Relaxed structures: MnPd

One point defect at a time was put into MnPd: Mn vacancy; Pd vacancy. The perfect cell has 32 atoms. Its lattice was held, and the atoms relaxed.

A neutral Mn vacancy in MnPd (P4/mmm), 32-atom cell, spin-polarized, relaxed in PBEsol (Quantum ESPRESSO):
{"group": "I4/mmm", "cell": {"a": 7.856, "c": 14.522}, "sites": [["Mn", "2b", 0, 0, 0.5], ["Mn", "4c", 0, 0.5, 0], ["Mn", "4d", 0, 0.5, 0.25], ["Mn", "4e", 0, 0, 0.2495], ["Mn", "8f", 0.25, 0.25, 0.25], ["Mn", "8h", 0.2489, 0.2489, 0], ["Pd", "16n", 0, 0.2477, 0.1242], ["Pd", "16n", 0, 0.2503, 0.3751]]}

A neutral Pd vacancy in MnPd (P4/mmm), 32-atom cell, spin-polarized, relaxed in PBEsol (Quantum ESPRESSO):
{"group": "I4/mmm", "cell": {"a": 7.856, "c": 14.522}, "sites": [["Mn", "16n", 0, 0.2454, 0.123], ["Mn", "16n", 0, 0.2506, 0.375], ["Pd", "2b", 0, 0, 0.5], ["Pd", "4c", 0, 0.5, 0], ["Pd", "4d", 0, 0.5, 0.25], ["Pd", "4e", 0, 0, 0.2493], ["Pd", "8f", 0.25, 0.25, 0.25], ["Pd", "8h", 0.2477, 0.2477, 0]]}
